Relaxed structures: Na3MnCPO7

A uniaxial stress strained Na3MnCPO7 along [001]. Positive strain is tensile. The atoms and the rest of the lattice relaxed, so that the only stress is the imposed one.

Na3MnCPO7 (P21/m), spin-polarized, relaxed in PBEsol (VASP):
{"group": "P2_1/m", "cell": {"a": 5.146, "b": 6.709, "c": 8.972, "beta": 90.25}, "sites": [["C", "2e", 0.2615, 0.25, 0.938], ["Mn", "2e", 0.2242, 0.25, 0.637], ["Na", "2e", 0.2419, 0.75, 0.9176], ["Na", "4f", 0.2469, 0.0005, 0.2596], ["O", "2e", 0.0333, 0.25, 0.8761], ["O", "2e", 0.1682, 0.75, 0.4324], ["O", "2e", 0.2854, 0.25, 0.0815], ["O", "2e", 0.4026, 0.25, 0.4316], ["O", "2e", 0.4663, 0.25, 0.8536], ["O", "4f", 0.2174, 0.5645, 0.6817], ["P", "2e", 0.2962, 0.75, 0.5887]]}

Na3MnCPO7 (P21/m), -2% uniaxial strain along [001], spin-polarized, relaxed in PBEsol (VASP):
{"group": "P2_1/m", "cell": {"a": 5.189, "b": 6.762, "c": 8.792, "beta": 90.11}, "sites": [["C", "2e", 0.2664, 0.25, 0.9399], ["Mn", "2e", 0.224, 0.25, 0.6379], ["Na", "2e", 0.2416, 0.75, 0.9192], ["Na", "4f", 0.2466, 0.0013, 0.2616], ["O", "2e", 0.0399, 0.25, 0.8773], ["O", "2e", 0.1644, 0.75, 0.431], ["O", "2e", 0.2913, 0.25, 0.0858], ["O", "2e", 0.4083, 0.25, 0.4322], ["O", "2e", 0.4692, 0.25, 0.853], ["O", "4f", 0.2153, 0.5654, 0.6838], ["P", "2e", 0.293, 0.75, 0.5897]]}

Na3MnCPO7 (P21/m), -1% uniaxial strain along [001], spin-polarized, relaxed in PBEsol (VASP):
{"group": "P2_1/m", "cell": {"a": 5.167, "b": 6.735, "c": 8.882, "beta": 90.19}, "sites": [["C", "2e", 0.2637, 0.25, 0.939], ["Mn", "2e", 0.2241, 0.25, 0.6375], ["Na", "2e", 0.2419, 0.75, 0.9184], ["Na", "4f", 0.2467, 0.0008, 0.2605], ["O", "2e", 0.0363, 0.25, 0.8765], ["O", "2e", 0.1664, 0.75, 0.4317], ["O", "2e", 0.2878, 0.25, 0.0837], ["O", "2e", 0.4052, 0.25, 0.4318], ["O", "2e", 0.4676, 0.25, 0.8534], ["O", "4f", 0.2165, 0.565, 0.6828], ["P", "2e", 0.2948, 0.75, 0.5892]]}

Na3MnCPO7 (P21/m), +1% uniaxial strain along [001], spin-polarized, relaxed in PBEsol (VASP):
{"group": "P2_1/m", "cell": {"a": 5.129, "b": 6.683, "c": 9.061, "beta": 90.25}, "sites": [["C", "2e", 0.2601, 0.25, 0.9373], ["Mn", "2e", 0.224, 0.25, 0.6368], ["Na", "2e", 0.2418, 0.75, 0.9168], ["Na", "4f", 0.2476, 0.0003, 0.259], ["O", "2e", 0.0311, 0.25, 0.8761], ["O", "2e", 0.1698, 0.75, 0.433], ["O", "2e", 0.2838, 0.25, 0.0797], ["O", "2e", 0.4004, 0.25, 0.4316], ["O", "2e", 0.4655, 0.25, 0.8539], ["O", "4f", 0.218, 0.5641, 0.6806], ["P", "2e", 0.2974, 0.75, 0.5881]]}

Na3MnCPO7 (P21/m), +2% uniaxial strain along [001], spin-polarized, relaxed in PBEsol (VASP):
{"group": "P2_1/m", "cell": {"a": 5.112, "b": 6.658, "c": 9.151, "beta": 90.3}, "sites": [["C", "2e", 0.2578, 0.25, 0.9365], ["Mn", "2e", 0.2239, 0.25, 0.636], ["Na", "2e", 0.2419, 0.75, 0.9162], ["Na", "4f", 0.2485, 0.5001, 0.2582], ["O", "2e", 0.0279, 0.25, 0.876], ["O", "2e", 0.1713, 0.75, 0.4337], ["O", "2e", 0.2818, 0.25, 0.0777], ["O", "2e", 0.3981, 0.25, 0.4315], ["O", "2e", 0.4637, 0.25, 0.8539], ["O", "4f", 0.2189, 0.5637, 0.6795], ["P", "2e", 0.2986, 0.75, 0.5875]]}

Na3MnCPO7 (P21/m), +2% uniaxial strain along [001], other dimensions held, spin-polarized, relaxed in PBEsol (VASP):
{"group": "P2_1/m", "cell": {"a": 5.147, "b": 6.709, "c": 9.151, "beta": 90.24}, "sites": [["C", "2e", 0.2587, 0.25, 0.9362], ["Mn", "2e", 0.2237, 0.25, 0.6363], ["Na", "2e", 0.242, 0.75, 0.9162], ["Na", "4f", 0.2481, 0.0005, 0.2592], ["O", "2e", 0.0297, 0.25, 0.8764], ["O", "2e", 0.1687, 0.75, 0.4334], ["O", "2e", 0.2843, 0.25, 0.0772], ["O", "2e", 0.402, 0.25, 0.4328], ["O", "2e", 0.4624, 0.25, 0.8525], ["O", "4f", 0.2178, 0.5646, 0.6788], ["P", "2e", 0.2966, 0.75, 0.587]]}
